Relaxed structures: Pd3Ni

In Pd3Ni, one Ni atom in 8 was replaced by Mn or Co. All runs used one cell of 32 atoms, in which the atoms and the lattice relaxed.

Mn substituting for Ni in Pd3Ni (I4/mmm), 1 in 8, spin-polarized, relaxed in PBEsol:
{"group": "P4/mmm", "cell": {"a": 7.594, "c": 7.622}, "sites": [["Mn", "1a", 0, 0, 0], ["Ni", "1c", 0.5, 0.5, 0], ["Ni", "2f", 0, 0.5, 0], ["Ni", "4k", 0.2501, 0.2501, 0.5], ["Pd", "1b", 0, 0, 0.5], ["Pd", "1d", 0.5, 0.5, 0.5], ["Pd", "2e", 0, 0.5, 0.5], ["Pd", "4j", 0.2508, 0.2508, 0], ["Pd", "8s", 0, 0.2507, 0.2507], ["Pd", "8t", 0.2502, 0.5, 0.2501]]}

Mn substituting for Ni in Pd3Ni (I4/mmm), 1 in 8, spin-polarized, relaxed in r2SCAN:
{"group": "P4/mmm", "cell": {"a": 7.675, "c": 7.671}, "sites": [["Mn", "1a", 0, 0, 0], ["Ni", "1c", 0.5, 0.5, 0], ["Ni", "2f", 0, 0.5, 0], ["Ni", "4k", 0.2502, 0.2502, 0.5], ["Pd", "1b", 0, 0, 0.5], ["Pd", "1d", 0.5, 0.5, 0.5], ["Pd", "2e", 0, 0.5, 0.5], ["Pd", "4j", 0.2507, 0.2507, 0], ["Pd", "8s", 0, 0.2514, 0.2515], ["Pd", "8t", 0.2505, 0.5, 0.25]]}

Co substituting for Ni in Pd3Ni (I4/mmm), 1 in 8, spin-polarized, relaxed in PBEsol:
{"group": "P4/mmm", "cell": {"a": 7.583, "c": 7.605}, "sites": [["Co", "1a", 0, 0, 0], ["Ni", "1c", 0.5, 0.5, 0], ["Ni", "2f", 0, 0.5, 0], ["Ni", "4k", 0.2499, 0.2499, 0.5], ["Pd", "1b", 0, 0, 0.5], ["Pd", "1d", 0.5, 0.5, 0.5], ["Pd", "2e", 0, 0.5, 0.5], ["Pd", "4j", 0.2493, 0.2493, 0], ["Pd", "8s", 0, 0.2496, 0.2496], ["Pd", "8t", 0.2499, 0.5, 0.2497]]}

Co substituting for Ni in Pd3Ni (I4/mmm), 1 in 8, spin-polarized, relaxed in r2SCAN:
{"group": "P4/mmm", "cell": {"a": 7.664, "c": 7.648}, "sites": [["Co", "1a", 0, 0, 0], ["Ni", "1c", 0.5, 0.5, 0], ["Ni", "2f", 0, 0.5, 0], ["Ni", "4k", 0.2502, 0.2502, 0.5], ["Pd", "1b", 0, 0, 0.5], ["Pd", "1d", 0.5, 0.5, 0.5], ["Pd", "2e", 0, 0.5, 0.5], ["Pd", "4j", 0.2494, 0.2494, 0], ["Pd", "8s", 0, 0.2502, 0.2504], ["Pd", "8t", 0.2502, 0.5, 0.2496]]}
